Mn6PtAl2 (P-62m)

The starting structure is that of Hf6PtAl2 (P-62m), with Hf replaced by Mn.

The geometry is from PBEsol (VASP, 500 eV cutoff) under symmetry constraints. Values from the machine-learned potential PET-OMat-S and SCAN (VASP) follow a separate relaxation.

Computing times, on virtual CPUs of a shared server
Method | k-points | One run
PBEsol (VASP) | 5×5×12 | 1.9 min on 1 CPU
SCAN (VASP) | 5×5×12 | 2.7 min on 2 CPUs
PET-OMat-S | n/a | under 1 s on 1 CPU
One run is the wall time to compute the 9-atom cell from scratch, at fixed geometry with those k-points, plus any analysis of its bands, orbitals and charges, which differs between methods.

The density of states is a broadened average over interpolated bands, and can be 20% or more from the value at the Fermi level itself. The properties listed below are for a state without spin. A further run found that under PBEsol a magnetic state lies lower, so the missing moment comes from the set-up and isn't that functional's prediction. The formation energy's elemental references include antiferromagnetic fcc Mn.

The crystal is hexagonal (P-62m). Its primitive cell in POSCAR format:
Mn6PtAl2
1.0
6.9123 0 0
-3.4561 5.9862 0
0 0 2.5543
Al Mn Pt
2 6 1
Direct
0.3333 0.6667 0.5
0.6667 0.3333 0.5
0 0.6915 0.5
0.3085 0.3085 0.5
0.6915 0 0.5
0 0.3552 0
0.6448 0.6448 0
0.3552 0 0
0 0 0

Property | Method and value
Formation energy (eV/atom) | PBEsol gives 0.013, PET-OMat-S gives −0.052, SCAN gives 0.224
Volume per atom (Å³) | PBEsol gives 11.74, PET-OMat-S gives 13.28, SCAN gives 11.60
Bulk modulus (GPa) | PET-OMat-S gives 51
Density of states at E_F (states/eV per atom) | PBEsol gives 1.18, SCAN gives 1.06

It has no band gap in PBEsol, and the states at the Fermi level are mainly Mn d.

At 0 K, PET-OMat-S finds it unstable, with imaginary vibration at the zone centre (down to 54i cm⁻¹).